Monoclinic Hf2ZrSnSe2S6 from first principles

Hf2ZrSnSe2S6 was modelled from Hf2ZrTiSe8 (C2/m; itself made from HfSe2 by substitution) by replacing Ti by Sn, then replacing 75% of the Se by S in an ordered pattern.

Method
Structure relaxed by r2SCAN+rVV10 in a DFT program. Also run on that structure: the hybrid HSE06. Relaxed separately: rVV10.

Computing times, on virtual CPUs of a shared AMD EPYC server
Method | k-points | One run
r2SCAN+rVV10 | 5×5×5 | 82 s on 2 CPUs
rVV10 | 5×5×5 | 1.7 min on 1 CPU
HSE06 | 5×5×5 | 77 s on 8 CPUs
One run is the wall time to compute the 12-atom cell from scratch, at fixed geometry with those k-points, plus any analysis of its bands, orbitals and charges, which differs between methods.

The formation energy's elemental references include the S8 molecule.

Structure
The crystal is monoclinic (Cm). Its primitive cell in POSCAR format:
Hf2ZrSnSe2S6
1.0
5.9954 -3.6976 -0.0151
5.9954 3.6976 -0.0151
-6.0107 0 6.3997
Sn S Se Zr Hf
1 6 2 1 2
Direct
0.5105 0.5105 0.0013
0.217 0.217 0.6723
0.7894 0.2776 0.8263
0.2776 0.7894 0.8263
0.219 0.7095 0.1654
0.7095 0.219 0.1654
0.2845 0.2845 0.3374
0.695 0.695 0.6615
0.8074 0.8074 0.3439
0.999 0.999 0.0016
0.0012 0.4899 0.4993
0.4899 0.0012 0.4993

Properties
Method | Band gap (eV) | Formation energy (eV/atom) | Volume per atom (Å³) | Bulk modulus (GPa)
r2SCAN+rVV10 | 0.10 | −1.440 | 23.59 | n/a
HSE06 | 0.48 | n/a | n/a | n/a
rVV10 | 0.00 | −1.264 | 24.05 | 36

The r2SCAN+rVV10 gap is so narrow that the bands may be crossed or inverted.

Stability
At 0 K, r2SCAN+rVV10 finds no imaginary vibration at the zone centre. Its r2SCAN+rVV10 energy of mixing from Hf2ZrSnSe8 and Hf2ZrSnS8 in the C2/m structure is +3 meV/atom.